Relaxed structures: Sn2S2SeTe

In Sn2S2SeTe, every Sn atom was replaced by Ti, Ge, Zr or Pt. Each began in the structure of Sn2S2SeTe, and the atoms and the lattice relaxed within its symmetry.

Sn2S2SeTe (Cm), relaxed in r2SCAN+rVV10 (VASP):
{"group": "Cm", "cell": {"a": 14.118, "b": 3.832, "c": 6.605, "beta": 117.68}, "sites": [["S", "2a", 0.1216, 0, 0.4554], ["S", "2a", 0.1218, 0.5, 0.9539], ["Se", "2a", 0.382, 0.5, 0.8813], ["Sn", "2a", 0.0066, 0.5, 0.1714], ["Sn", "2a", 0.0071, 0, 0.6754], ["Te", "2a", 0.3609, 0, 0.3627]]}

Sn2S2SeTe (Cm), relaxed in rev-vdW-DF2 (VASP):
{"group": "Cm", "cell": {"a": 13.931, "b": 3.828, "c": 6.673, "beta": 118.09}, "sites": [["S", "2a", 0.1259, 0, 0.4582], ["S", "2a", 0.1269, 0.5, 0.9584], ["Se", "2a", 0.3774, 0.5, 0.8764], ["Sn", "2a", 0.0063, 0.5, 0.1715], ["Sn", "2a", 0.0086, 0, 0.6783], ["Te", "2a", 0.355, 0, 0.3572]]}

Ti2S2SeTe (Cm), relaxed in rev-vdW-DF2 (VASP):
{"group": "Cm", "cell": {"a": 13.643, "b": 3.48, "c": 6.08, "beta": 115.78}, "sites": [["S", "2a", 0.1168, 0, 0.4502], ["S", "2a", 0.1208, 0.5, 0.9502], ["Se", "2a", 0.3793, 0.5, 0.8824], ["Te", "2a", 0.358, 0, 0.3595], ["Ti", "2a", 0.012, 0.5, 0.1718], ["Ti", "2a", 0.0132, 0, 0.686]]}

Ge2S2SeTe (Cm), relaxed in r2SCAN+rVV10 (VASP):
{"group": "Cm", "cell": {"a": 14.144, "b": 3.413, "c": 6.39, "beta": 115.03}, "sites": [["Ge", "2a", 0.0014, 0.5, 0.1755], ["Ge", "2a", 0.0178, 0, 0.6998], ["S", "2a", 0.1096, 0, 0.4333], ["S", "2a", 0.1195, 0.5, 0.9418], ["Se", "2a", 0.3905, 0.5, 0.8861], ["Te", "2a", 0.3612, 0, 0.3635]]}

Ge2S2SeTe (Cm), relaxed in rev-vdW-DF2 (VASP):
{"group": "Cm", "cell": {"a": 13.871, "b": 3.43, "c": 6.408, "beta": 114.91}, "sites": [["Ge", "2a", 0.0022, 0.5, 0.1743], ["Ge", "2a", 0.0188, 0, 0.7], ["S", "2a", 0.1145, 0, 0.438], ["S", "2a", 0.124, 0.5, 0.9469], ["Se", "2a", 0.3856, 0.5, 0.8825], ["Te", "2a", 0.3548, 0, 0.3584]]}

Zr2S2SeTe (Cm), relaxed in r2SCAN+rVV10 (VASP):
{"group": "Cm", "cell": {"a": 14.146, "b": 3.781, "c": 6.548, "beta": 117.48}, "sites": [["S", "2a", 0.1172, 0, 0.4522], ["S", "2a", 0.119, 0.5, 0.9499], ["Se", "2a", 0.3821, 0.5, 0.8833], ["Te", "2a", 0.3594, 0, 0.3591], ["Zr", "2a", 0.0104, 0.5, 0.1734], ["Zr", "2a", 0.0118, 0, 0.6821]]}

Zr2S2SeTe (Cm), relaxed in rev-vdW-DF2 (VASP):
{"group": "Cm", "cell": {"a": 14.024, "b": 3.743, "c": 6.498, "beta": 117.43}, "sites": [["S", "2a", 0.12, 0, 0.4545], ["S", "2a", 0.1222, 0.5, 0.9534], ["Se", "2a", 0.3786, 0.5, 0.8797], ["Te", "2a", 0.3563, 0, 0.3564], ["Zr", "2a", 0.0105, 0.5, 0.1732], ["Zr", "2a", 0.0123, 0, 0.6828]]}

Pt2S2SeTe (Cm), relaxed in r2SCAN+rVV10 (VASP):
{"group": "Cm", "cell": {"a": 12.009, "b": 3.74, "c": 6.461, "beta": 122.4}, "sites": [["Pt", "2a", 0.0059, 0.5, 0.8422], ["Pt", "2a", 0.0064, 0, 0.3366], ["S", "2a", 0.1177, 0, 0.7818], ["S", "2a", 0.1286, 0.5, 0.2969], ["Se", "2a", 0.3806, 0.5, 0.882], ["Te", "2a", 0.3608, 0, 0.3606]]}

Pt2S2SeTe (Cm), relaxed in rev-vdW-DF2 (VASP):
{"group": "Cm", "cell": {"a": 11.784, "b": 3.771, "c": 6.522, "beta": 123.59}, "sites": [["Pt", "2a", 0.4928, 0.5, 0.3228], ["Pt", "2a", 0.4938, 0, 0.8302], ["S", "2a", 0.3676, 0, 0.0362], ["S", "2a", 0.3782, 0.5, 0.5428], ["Se", "2a", 0.1242, 0, 0.1252], ["Te", "2a", 0.1434, 0.5, 0.6427]]}

Ge2S2SeTe (Cm), held on the lattice of Sn2S2SeTe, relaxed in r2SCAN+rVV10 (VASP):
{"group": "Cm", "cell": {"a": 14.119, "b": 3.831, "c": 6.605, "beta": 117.66}, "sites": [["Ge", "2a", 0.1008, 0, 0.7818], ["Ge", "2a", 0.4313, 0, 0.168], ["S", "2a", 0.0434, 0, 0.3728], ["S", "2a", 0.2043, 0.5, 0.0516], ["Se", "2a", 0.4156, 0.5, 0.7373], ["Te", "2a", 0.3046, 0, 0.3886]]}

Ge2S2SeTe (Cm), held on the lattice of Sn2S2SeTe, relaxed in rev-vdW-DF2 (VASP):
{"group": "Cm", "cell": {"a": 13.934, "b": 3.827, "c": 6.673, "beta": 118.07}, "sites": [["Ge", "2a", 0.1055, 0, 0.7785], ["Ge", "2a", 0.4253, 0, 0.1606], ["S", "2a", 0.0423, 0, 0.3643], ["S", "2a", 0.2086, 0.5, 0.0565], ["Se", "2a", 0.4147, 0.5, 0.7422], ["Te", "2a", 0.3037, 0, 0.3978]]}
